Trigonal RbScSnBr6 from first principles

The starting structure is a calculated one from the Alexandria database (agm005084406).

Method
Our DFT code relaxed the cell in r2SCAN, with our DFT code's soft PAW datasets, plane waves to 500 eV, Gaussian smearing of 0.02 eV. That geometry also served for the hybrid HSE06 (our DFT code). A copy was also relaxed with PBEsol (our DFT code) and the machine-learned potential MACE-MPA-0.

Computing times, on virtual CPUs of a shared Intel Xeon server
Method | k-points | One run
r2SCAN (our DFT code) | 4×4×4 | 1.9 min on 1 CPU
PBEsol (our DFT code) | 4×4×4 | 73 s on 1 CPU
r2SCAN+SOC (our DFT code) | 4×4×4 | 2.3 min on 2 CPUs
TASK (VASP) | 4×4×4 | not given
HSE06 (our DFT code) | 2×2×2 | 76 s on 1 CPU
HSE03 (VASP) | 2×2×2 | not given
HSE06+BSE (VASP) | 4×4×3 | not given
MACE-MPA-0 | n/a | under 1 s on 1 CPU
One run is the wall time to compute the 9-atom cell from scratch, at fixed geometry with those k-points, plus any analysis of its bands, orbitals and charges, which differs between methods. The time of a method with +BSE in its name includes its semilocal bands and screening, but not the run whose gap it borrows.

The formation energy's elemental references include the Br2 molecule.

Properties
Property | r2SCAN | HSE06 | PBEsol | MACE-MPA-0
Band gap (eV) | 2.85 | 3.68 | 2.57 | n/a
Formation energy (eV/atom) | −1.728 | n/a | −1.577 | −1.621
Volume per atom (Å³) | 38.52 | n/a | 37.54 | 41.64
Bulk modulus (GPa) | n/a | n/a | 12 | 9
Long-wavelength refractive index | 1.85 | n/a | 1.93 | n/a
Shear modulus (GPa) | n/a | n/a | 4 | 4
Debye temperature from elasticity (K) | n/a | n/a | 102 | 105
Highest TO phonon at Γ (cm⁻¹) | 236 | n/a | 238 | 232

In r2SCAN the gap is nearly direct; the valence edge is mainly Br p and Sn s; the conduction edge is mainly Sc d. Excitons were added by the Bethe-Salpeter equation (HSE06+BSE, in VASP), on r2SCAN bands moved rigidly to the gap of HSE06. In tests, such excitons' binding energies lay 10 to 90% above those of published calculations. The ions are held still. In a polar crystal their screening weakens the real binding, at times severalfold if it is well under 1 eV. HSE06's gap is often 1 to 3 eV too narrow in a wide-gap crystal, and about 1 eV in a thin film, which puts the excitons too low by as much, and an index up to 15% too high. In HSE06+BSE, the lowest direct exciton's binding energy is 1.17 eV and the lowest bright exciton's energy is 2.54 eV. The binding energy counts from the smallest direct gap, and that exciton is bright.

Stability
At 0 K, r2SCAN finds a vibration that is very soft or unstable.

Structure
Trigonal, P312 (No. 149), with a = 7.365 Å, c = 7.380 Å
Sc 1d (1/3, 2/3, 1/2)
Br 6l (0.0314, 0.3829, 0.288)
Rb 1a (0, 0, 0)
Sn 1f (2/3, 1/3, 1/2)

Rb has 6 Br at 3.45 Å; Sc has 6 Br at 2.66 Å; Sn has 6 Br at 2.97 Å.